Relaxed structures: Mg2Pb2Se3Te

In Mg2Pb2Se3Te, every Pb atom was replaced by Zn, Cd or Sn. Each began in the structure of Mg2Pb2Se3Te, and the atoms and the lattice relaxed within its symmetry.

Mg2Pb2Se3Te (Cm), relaxed in PBEsol:
{"group": "Cm", "cell": {"a": 13.771, "b": 4.151, "c": 7.363, "beta": 100.29}, "sites": [["Mg", "2a", 0.0088, 0.5, 0.4695], ["Mg", "2a", 0.2449, 0.5, 0.2365], ["Pb", "2a", 0.2502, 0, 0.7598], ["Pb", "2a", 0.494, 0.5, 0.008], ["Se", "2a", 0.126, 0, 0.3804], ["Se", "2a", 0.1267, 0.5, 0.8974], ["Se", "2a", 0.364, 0, 0.1558], ["Te", "2a", 0.3854, 0.5, 0.5925]]}

Mg2Pb2Se3Te (Cm), relaxed in r2SCAN+SOC:
{"group": "Cm", "cell": {"a": 13.86, "b": 4.162, "c": 7.598, "beta": 99.8}, "sites": [["Mg", "2a", 0.0001, 0.5, 0.4408], ["Mg", "2a", 0.2508, 0.5, 0.2413], ["Pb", "2a", 0.2457, 0, 0.7516], ["Pb", "2a", 0.4977, 0.5, 0.003], ["Se", "2a", 0.1227, 0, 0.3855], ["Se", "2a", 0.1337, 0.5, 0.9221], ["Se", "2a", 0.3614, 0, 0.1552], ["Te", "2a", 0.3879, 0.5, 0.6003]]}

Mg2Zn2Se3Te (Cm), unstable to distortion according to a learned potential, relaxed in r2SCAN:
{"group": "Cm", "cell": {"a": 13.749, "b": 3.927, "c": 6.886, "beta": 104.07}, "sites": [["Mg", "2a", 0.2727, 0, 0.7824], ["Mg", "2a", 0.4806, 0, 0.501], ["Se", "2a", 0.1323, 0.5, 0.8344], ["Se", "2a", 0.3411, 0, 0.1732], ["Se", "2a", 0.388, 0.5, 0.6909], ["Te", "2a", 0.1063, 0, 0.346], ["Zn", "2a", 0.0414, 0, 0.9578], ["Zn", "2a", 0.2376, 0.5, 0.2142]]}

Mg2Zn2Se3Te (Cm), unstable to distortion according to a learned potential, relaxed in PBEsol:
{"group": "Cm", "cell": {"a": 13.617, "b": 3.901, "c": 6.815, "beta": 104.13}, "sites": [["Mg", "2a", 0.2696, 0, 0.7746], ["Mg", "2a", 0.48, 0, 0.5024], ["Se", "2a", 0.1318, 0.5, 0.8365], ["Se", "2a", 0.3422, 0, 0.1694], ["Se", "2a", 0.3872, 0.5, 0.6884], ["Te", "2a", 0.109, 0, 0.3507], ["Zn", "2a", 0.0411, 0, 0.9593], ["Zn", "2a", 0.239, 0.5, 0.2186]]}

Mg2Zn2Se3Te (Cm), unstable to distortion according to a learned potential, relaxed in r2SCAN+SOC:
{"group": "Cm", "cell": {"a": 13.748, "b": 3.926, "c": 6.888, "beta": 104.04}, "sites": [["Mg", "2a", 0.2729, 0, 0.7829], ["Mg", "2a", 0.4805, 0, 0.5011], ["Se", "2a", 0.1324, 0.5, 0.8342], ["Se", "2a", 0.3412, 0, 0.1734], ["Se", "2a", 0.388, 0.5, 0.6909], ["Te", "2a", 0.1061, 0, 0.3457], ["Zn", "2a", 0.0414, 0, 0.9575], ["Zn", "2a", 0.2376, 0.5, 0.2143]]}

Mg2Cd2Se3Te (Cm), relaxed in r2SCAN:
{"group": "Cm", "cell": {"a": 13.394, "b": 4.034, "c": 7.016, "beta": 100.39}, "sites": [["Cd", "2a", 0.2486, 0, 0.7692], ["Cd", "2a", 0.4941, 0.5, 0.0121], ["Mg", "2a", 0.0132, 0.5, 0.4881], ["Mg", "2a", 0.2448, 0.5, 0.2293], ["Se", "2a", 0.124, 0, 0.3572], ["Se", "2a", 0.1262, 0.5, 0.8671], ["Se", "2a", 0.3708, 0, 0.1505], ["Te", "2a", 0.3784, 0.5, 0.6264]]}

Mg2Cd2Se3Te (Cm), relaxed in PBEsol:
{"group": "Cm", "cell": {"a": 13.277, "b": 4.004, "c": 6.96, "beta": 100.41}, "sites": [["Cd", "2a", 0.2485, 0, 0.7707], ["Cd", "2a", 0.4936, 0.5, 0.0129], ["Mg", "2a", 0.0141, 0.5, 0.4886], ["Mg", "2a", 0.2443, 0.5, 0.2283], ["Se", "2a", 0.1249, 0, 0.355], ["Se", "2a", 0.1253, 0.5, 0.8645], ["Se", "2a", 0.3714, 0, 0.1518], ["Te", "2a", 0.3779, 0.5, 0.6282]]}

Mg2Cd2Se3Te (Cm), relaxed in r2SCAN+SOC:
{"group": "Cm", "cell": {"a": 13.395, "b": 4.034, "c": 7.016, "beta": 100.4}, "sites": [["Cd", "2a", 0.2486, 0, 0.7694], ["Cd", "2a", 0.494, 0.5, 0.0122], ["Mg", "2a", 0.0134, 0.5, 0.4881], ["Mg", "2a", 0.2447, 0.5, 0.2291], ["Se", "2a", 0.124, 0, 0.3569], ["Se", "2a", 0.1262, 0.5, 0.8669], ["Se", "2a", 0.3708, 0, 0.1507], ["Te", "2a", 0.3784, 0.5, 0.6266]]}

Mg2Sn2Se3Te (Cm), relaxed in r2SCAN+SOC:
{"group": "Cm", "cell": {"a": 13.721, "b": 4.136, "c": 7.394, "beta": 99.82}, "sites": [["Mg", "2a", 0.0024, 0.5, 0.4539], ["Mg", "2a", 0.2498, 0.5, 0.2377], ["Se", "2a", 0.1248, 0, 0.3857], ["Se", "2a", 0.1286, 0.5, 0.9063], ["Se", "2a", 0.3641, 0, 0.1498], ["Sn", "2a", 0.246, 0, 0.7544], ["Sn", "2a", 0.4998, 0.5, 0.0061], ["Te", "2a", 0.3845, 0.5, 0.6062]]}

Mg2Sn2Se3Te (Cm), held on the lattice of Mg2Pb2Se3Te, relaxed in r2SCAN (doubtful: two programs disagree under PBEsol):
{"group": "Cm", "cell": {"a": 13.871, "b": 4.169, "c": 7.589, "beta": 99.81}, "sites": [["Mg", "2a", 0.2546, 0.5, 0.2338], ["Mg", "2a", 0.499, 0, 0.4418], ["Se", "2a", 0.122, 0, 0.3923], ["Se", "2a", 0.1304, 0.5, 0.9177], ["Se", "2a", 0.3627, 0, 0.1538], ["Sn", "2a", 0.0031, 0, 0.0033], ["Sn", "2a", 0.2438, 0, 0.7445], ["Te", "2a", 0.3843, 0.5, 0.6128]]}

Mg2Sn2Se3Te (Cm), held on the lattice of Mg2Pb2Se3Te, relaxed in PBEsol (doubtful: two programs disagree under PBEsol):
{"group": "Cm", "cell": {"a": 13.771, "b": 4.151, "c": 7.363, "beta": 100.29}, "sites": [["Mg", "2a", 0.0055, 0.5, 0.4649], ["Mg", "2a", 0.2485, 0.5, 0.2358], ["Se", "2a", 0.125, 0, 0.383], ["Se", "2a", 0.1266, 0.5, 0.8985], ["Se", "2a", 0.3659, 0, 0.1472], ["Sn", "2a", 0.2471, 0, 0.7579], ["Sn", "2a", 0.499, 0.5, 0.009], ["Te", "2a", 0.3824, 0.5, 0.6036]]}

Mg2Sn2Se3Te (Cm), held on the lattice of Mg2Pb2Se3Te, relaxed in r2SCAN+SOC:
{"group": "Cm", "cell": {"a": 13.858, "b": 4.16, "c": 7.603, "beta": 99.76}, "sites": [["Mg", "2a", 0.2539, 0.5, 0.233], ["Mg", "2a", 0.4993, 0, 0.4414], ["Se", "2a", 0.123, 0, 0.3934], ["Se", "2a", 0.13, 0.5, 0.9173], ["Se", "2a", 0.3626, 0, 0.1559], ["Sn", "2a", 0.0023, 0, 0.0014], ["Sn", "2a", 0.2435, 0, 0.7434], ["Te", "2a", 0.3853, 0.5, 0.6143]]}
